Relaxed structures: SrTiNiAs2

The Ti and Ni atoms of SrTiNiAs2 were arranged in different patterns on the sites that they share. All patterns used one cell of 15 atoms with 6 of these sites, and the atoms and the lattice relaxed.

SrTiNiAs2 (F222), relaxed in PBEsol (VASP):
{"group": "F222", "cell": {"a": 5.583, "b": 12.451, "c": 17.017}, "sites": [["As", "8f", 0, 0.1294, 0.5], ["As", "16k", 0.0115, 0.1374, 0.8346], ["Ni", "4d", 0.25, 0.25, 0.75], ["Ni", "8h", 0.25, 0.25, 0.5798], ["Sr", "4a", 0, 0, 0], ["Sr", "8g", 0, 0, 0.3311], ["Ti", "4c", 0.25, 0.25, 0.25], ["Ti", "8h", 0.25, 0.25, 0.0776]]}

SrTiNiAs2 (C2), spin-polarized, relaxed in PBEsol (VASP):
{"group": "C2", "cell": {"a": 5.648, "b": 16.829, "c": 6.813, "beta": 114.46}, "sites": [["As", "4c", 0.1265, 0.1716, 0.2648], ["As", "4c", 0.1319, 0.4972, 0.256], ["As", "4c", 0.1324, 0.8309, 0.2855], ["Ni", "2b", 0, 0.2482, 0.5], ["Ni", "2b", 0, 0.7474, 0.5], ["Ni", "2b", 0, 0.9187, 0.5], ["Sr", "2a", 0, 0.3303, 0], ["Sr", "2a", 0, 0.6749, 0], ["Sr", "2a", 0, 0.9954, 0], ["Ti", "2b", 0, 0.0819, 0.5], ["Ti", "2b", 0, 0.4163, 0.5], ["Ti", "2b", 0, 0.5876, 0.5]]}
